Relaxed structures: MgCN2

Shear strain was applied to MgCN2 between [11-20] and [1-100]. The strain is the decrease of the right angle between them, in hundredths of a radian. Only the atoms relaxed in the strained cells.

MgCN2 (R-3m), relaxed in BEEF-vdW (VASP):
{"group": "R-3m", "cell": {"a": 3.309, "c": 14.214}, "sites": [["C", "3b", 0, 0, 0.5], ["Mg", "3a", 0, 0, 0], ["N", "6c", 0, 0, 0.4134]]}

MgCN2 (R-3m), relaxed in PBE0 (our DFT code):
{"group": "R-3m", "cell": {"a": 3.274, "c": 14.094}, "sites": [["C", "3b", 0, 0, 0.5], ["Mg", "3a", 0, 0, 0], ["N", "6c", 0, 0, 0.4135]]}

MgCN2 (R-3m), relaxed in AM05 (SIESTA):
{"group": "R-3m", "cell": {"a": 3.287, "c": 14.277}, "sites": [["C", "3b", 0, 0, 0.5], ["Mg", "3a", 0, 0, 0], ["N", "6c", 0, 0, 0.4123]]}

MgCN2 (R-3m), +0.75% shear strain between [11-20] and [1-100], relaxed in r2SCAN (our DFT code):
{"group": "P-1", "cell": {"a": 3.253, "b": 3.264, "c": 5.069, "alpha": 71.3, "beta": 71.33, "gamma": 60.32}, "sites": [["C", "1h", 0.5, 0.5, 0.5], ["Mg", "1a", 0, 0, 0], ["N", "2i", 0.4134, 0.4135, 0.7598]]}

MgCN2 (R-3m), +0.75% shear strain between [11-20] and [1-100], relaxed in PBEsol (our DFT code):
{"group": "P-1", "cell": {"a": 3.251, "b": 3.261, "c": 5.075, "alpha": 71.34, "beta": 71.36, "gamma": 60.32}, "sites": [["C", "1h", 0.5, 0.5, 0.5], ["Mg", "1a", 0, 0, 0], ["N", "2i", 0.4131, 0.4133, 0.7607]]}

MgCN2 (R-3m), +0.75% shear strain between [11-20] and [1-100], relaxed in BEEF-vdW (VASP):
{"group": "P-1", "cell": {"a": 3.298, "b": 3.309, "c": 5.106, "alpha": 71.18, "beta": 71.2, "gamma": 60.32}, "sites": [["C", "1h", 0.5, 0.5, 0.5], ["Mg", "1a", 0, 0, 0], ["N", "2i", 0.4135, 0.4133, 0.7598]]}

MgCN2 (R-3m), +0.75% shear strain between [11-20] and [1-100], relaxed in PBE0 (our DFT code):
{"group": "P-1", "cell": {"a": 3.264, "b": 3.274, "c": 5.062, "alpha": 71.22, "beta": 71.24, "gamma": 60.32}, "sites": [["C", "1h", 0.5, 0.5, 0.5], ["Mg", "1a", 0, 0, 0], ["N", "2i", 0.4135, 0.4135, 0.7595]]}

MgCN2 (R-3m), +0.75% shear strain between [11-20] and [1-100], relaxed in HSE06 (our DFT code):
{"group": "P-1", "cell": {"a": 3.265, "b": 3.275, "c": 5.061, "alpha": 71.21, "beta": 71.23, "gamma": 60.32}, "sites": [["C", "1h", 0.5, 0.5, 0.5], ["Mg", "1a", 0, 0, 0], ["N", "2i", 0.4135, 0.4134, 0.7596]]}

MgCN2 (R-3m), +0.75% shear strain between [11-20] and [1-100], relaxed in AM05 (SIESTA):
{"group": "P-1", "cell": {"a": 3.276, "b": 3.287, "c": 5.121, "alpha": 71.37, "beta": 71.39, "gamma": 60.32}, "sites": [["C", "1h", 0.5, 0.5, 0.5], ["Mg", "1a", 0, 0, 0], ["N", "2i", 0.4123, 0.4125, 0.7631]]}

MgCN2 (R-3m), +1.5% shear strain between [11-20] and [1-100], relaxed in r2SCAN (our DFT code):
{"group": "P-1", "cell": {"a": 3.243, "b": 3.264, "c": 5.067, "alpha": 71.38, "beta": 71.42, "gamma": 60.65}, "sites": [["C", "1h", 0.5, 0.5, 0.5], ["Mg", "1a", 0, 0, 0], ["N", "2i", 0.4135, 0.4135, 0.7598]]}

MgCN2 (R-3m), +1.5% shear strain between [11-20] and [1-100], relaxed in PBEsol (our DFT code):
{"group": "P-1", "cell": {"a": 3.24, "b": 3.261, "c": 5.073, "alpha": 71.42, "beta": 71.46, "gamma": 60.65}, "sites": [["C", "1h", 0.5, 0.5, 0.5], ["Mg", "1a", 0, 0, 0], ["N", "2i", 0.4132, 0.4134, 0.7607]]}

MgCN2 (R-3m), +1.5% shear strain between [11-20] and [1-100], relaxed in BEEF-vdW (VASP):
{"group": "P-1", "cell": {"a": 3.288, "b": 3.309, "c": 5.104, "alpha": 71.25, "beta": 71.3, "gamma": 60.65}, "sites": [["C", "1h", 0.5, 0.5, 0.5], ["Mg", "1a", 0, 0, 0], ["N", "2i", 0.4136, 0.4132, 0.7598]]}

MgCN2 (R-3m), +1.5% shear strain between [11-20] and [1-100], relaxed in PBE0 (our DFT code):
{"group": "P-1", "cell": {"a": 3.253, "b": 3.274, "c": 5.06, "alpha": 71.29, "beta": 71.33, "gamma": 60.65}, "sites": [["C", "1h", 0.5, 0.5, 0.5], ["Mg", "1a", 0, 0, 0], ["N", "2i", 0.4136, 0.4134, 0.7595]]}

MgCN2 (R-3m), +1.5% shear strain between [11-20] and [1-100], relaxed in HSE06 (our DFT code):
{"group": "P-1", "cell": {"a": 3.254, "b": 3.276, "c": 5.059, "alpha": 71.28, "beta": 71.32, "gamma": 60.65}, "sites": [["C", "1h", 0.5, 0.5, 0.5], ["Mg", "1a", 0, 0, 0], ["N", "2i", 0.4136, 0.4133, 0.7595]]}

MgCN2 (R-3m), +1.5% shear strain between [11-20] and [1-100], relaxed in AM05 (SIESTA):
{"group": "P-1", "cell": {"a": 3.265, "b": 3.287, "c": 5.119, "alpha": 71.44, "beta": 71.48, "gamma": 60.65}, "sites": [["C", "1h", 0.5, 0.5, 0.5], ["Mg", "1a", 0, 0, 0], ["N", "2i", 0.4125, 0.4127, 0.7631]]}

MgCN2 (R-3m), +2.25% shear strain between [11-20] and [1-100], relaxed in r2SCAN (our DFT code):
{"group": "P-1", "cell": {"a": 3.232, "b": 3.264, "c": 5.065, "alpha": 71.45, "beta": 71.52, "gamma": 60.97}, "sites": [["C", "1h", 0.5, 0.5, 0.5], ["Mg", "1a", 0, 0, 0], ["N", "2i", 0.4136, 0.4136, 0.7598]]}

MgCN2 (R-3m), +2.25% shear strain between [11-20] and [1-100], relaxed in PBEsol (our DFT code):
{"group": "P-1", "cell": {"a": 3.23, "b": 3.262, "c": 5.071, "alpha": 71.49, "beta": 71.56, "gamma": 60.97}, "sites": [["C", "1h", 0.5, 0.5, 0.5], ["Mg", "1a", 0, 0, 0], ["N", "2i", 0.4133, 0.4135, 0.7607]]}

MgCN2 (R-3m), +2.25% shear strain between [11-20] and [1-100], relaxed in BEEF-vdW (VASP):
{"group": "P-1", "cell": {"a": 3.277, "b": 3.309, "c": 5.102, "alpha": 71.33, "beta": 71.4, "gamma": 60.97}, "sites": [["C", "1h", 0.5, 0.5, 0.5], ["Mg", "1a", 0, 0, 0], ["N", "2i", 0.4137, 0.413, 0.7598]]}

MgCN2 (R-3m), +2.25% shear strain between [11-20] and [1-100], relaxed in PBE0 (our DFT code):
{"group": "P-1", "cell": {"a": 3.242, "b": 3.274, "c": 5.057, "alpha": 71.37, "beta": 71.43, "gamma": 60.97}, "sites": [["C", "1h", 0.5, 0.5, 0.5], ["Mg", "1a", 0, 0, 0], ["N", "2i", 0.4137, 0.4133, 0.7594]]}

MgCN2 (R-3m), +2.25% shear strain between [11-20] and [1-100], relaxed in HSE06 (our DFT code):
{"group": "P-1", "cell": {"a": 3.244, "b": 3.276, "c": 5.057, "alpha": 71.36, "beta": 71.42, "gamma": 60.97}, "sites": [["C", "1h", 0.5, 0.5, 0.5], ["Mg", "1a", 0, 0, 0], ["N", "2i", 0.4137, 0.4132, 0.7595]]}

MgCN2 (R-3m), +2.25% shear strain between [11-20] and [1-100], relaxed in AM05 (SIESTA):
{"group": "P-1", "cell": {"a": 3.255, "b": 3.287, "c": 5.117, "alpha": 71.52, "beta": 71.58, "gamma": 60.97}, "sites": [["C", "1h", 0.5, 0.5, 0.5], ["Mg", "1a", 0, 0, 0], ["N", "2i", 0.4126, 0.4129, 0.7631]]}
